Relaxed structures: MnGa2Se4

In MnGa2Se4, every Mn atom was replaced by Fe, Co or Ni. Each began in the structure of MnGa2Se4, and the atoms and the lattice relaxed within its symmetry.

MnGa2Se4 (I-42m), spin-polarized, relaxed in PBEsol:
{"group": "I-42m", "cell": {"a": 5.425, "c": 11.356}, "sites": [["Ga", "4d", 0, 0.5, 0.25], ["Mn", "2a", 0, 0, 0], ["Se", "8i", 0.2295, 0.2295, 0.6193]]}

MnGa2Se4 (I-42m), spin-polarized, relaxed in r2SCAN:
{"group": "I-42m", "cell": {"a": 5.468, "c": 11.675}, "sites": [["Ga", "4d", 0, 0.5, 0.25], ["Mn", "2a", 0, 0, 0], ["Se", "8i", 0.2323, 0.2323, 0.6243]]}

MnGa2Se4 (I-42m), spin-polarized, relaxed in PBEsol0:
{"group": "I-42m", "cell": {"a": 5.415, "c": 11.573}, "sites": [["Ga", "4d", 0, 0.5, 0.25], ["Mn", "2a", 0, 0, 0], ["Se", "8i", 0.229, 0.229, 0.6242]]}

MnGa2Se4 (I-42m), spin-polarized, relaxed in HSE06:
{"group": "I-42m", "cell": {"a": 5.482, "c": 11.806}, "sites": [["Ga", "4d", 0, 0.5, 0.25], ["Mn", "2a", 0, 0, 0], ["Se", "8i", 0.2319, 0.2319, 0.626]]}

FeGa2Se4 (I-42m), spin-polarized, relaxed in PBEsol:
{"group": "I-42m", "cell": {"a": 5.403, "c": 11.164}, "sites": [["Fe", "2a", 0, 0, 0], ["Ga", "4d", 0, 0.5, 0.25], ["Se", "8i", 0.2381, 0.2381, 0.6154]]}

FeGa2Se4 (I-42m), spin-polarized, relaxed in r2SCAN:
{"group": "I-42m", "cell": {"a": 5.443, "c": 11.476}, "sites": [["Fe", "2a", 0, 0, 0], ["Ga", "4d", 0, 0.5, 0.25], ["Se", "8i", 0.2393, 0.2393, 0.6211]]}

FeGa2Se4 (I-42m), spin-polarized, relaxed in HSE06:
{"group": "I-42m", "cell": {"a": 5.463, "c": 11.602}, "sites": [["Fe", "2a", 0, 0, 0], ["Ga", "4d", 0, 0.5, 0.25], ["Se", "8i", 0.2372, 0.2372, 0.6232]]}

CoGa2Se4 (I-42m), spin-polarized, relaxed in r2SCAN:
{"group": "I-42m", "cell": {"a": 5.446, "c": 11.229}, "sites": [["Co", "2a", 0, 0, 0], ["Ga", "4d", 0, 0.5, 0.25], ["Se", "8i", 0.2394, 0.2394, 0.6184]]}

CoGa2Se4 (I-42m), spin-polarized, relaxed in PBEsol0:
{"group": "I-42m", "cell": {"a": 5.392, "c": 11.15}, "sites": [["Co", "2a", 0, 0, 0], ["Ga", "4d", 0, 0.5, 0.25], ["Se", "8i", 0.2352, 0.2352, 0.6185]]}

NiGa2Se4 (I-42m), spin-polarized, relaxed in PBEsol (doubtful):
{"group": "I-42m", "cell": {"a": 5.304, "c": 11.066}, "sites": [["Ga", "4d", 0, 0.5, 0.25], ["Ni", "2a", 0, 0, 0], ["Se", "8i", 0.2377, 0.2377, 0.6117]]}

NiGa2Se4 (I-42m), spin-polarized, relaxed in r2SCAN:
{"group": "I-42m", "cell": {"a": 5.372, "c": 11.595}, "sites": [["Ga", "4d", 0, 0.5, 0.25], ["Ni", "2a", 0, 0, 0], ["Se", "8i", 0.2461, 0.2461, 0.6205]]}

NiGa2Se4 (I-42m), spin-polarized, relaxed in HSE06:
{"group": "I-42m", "cell": {"a": 5.404, "c": 11.684}, "sites": [["Ga", "4d", 0, 0.5, 0.25], ["Ni", "2a", 0, 0, 0], ["Se", "8i", 0.2438, 0.2438, 0.6225]]}

CoGa2Se4 (I-42m), held on the lattice of MnGa2Se4, spin-polarized, relaxed in PBEsol:
{"group": "I-42m", "cell": {"a": 5.425, "c": 11.356}, "sites": [["Co", "2a", 0, 0, 0], ["Ga", "4d", 0, 0.5, 0.25], ["Se", "8i", 0.2445, 0.2445, 0.6164]]}

CoGa2Se4 (I-42m), held on the lattice of MnGa2Se4, spin-polarized, relaxed in r2SCAN:
{"group": "I-42m", "cell": {"a": 5.468, "c": 11.675}, "sites": [["Co", "2a", 0, 0, 0], ["Ga", "4d", 0, 0.5, 0.25], ["Se", "8i", 0.244, 0.244, 0.6218]]}

CoGa2Se4 (I-42m), held on the lattice of MnGa2Se4, spin-polarized, relaxed in HSE06:
{"group": "I-42m", "cell": {"a": 5.481, "c": 11.807}, "sites": [["Co", "2a", 0, 0, 0], ["Ga", "4d", 0, 0.5, 0.25], ["Se", "8i", 0.2418, 0.2418, 0.6239]]}
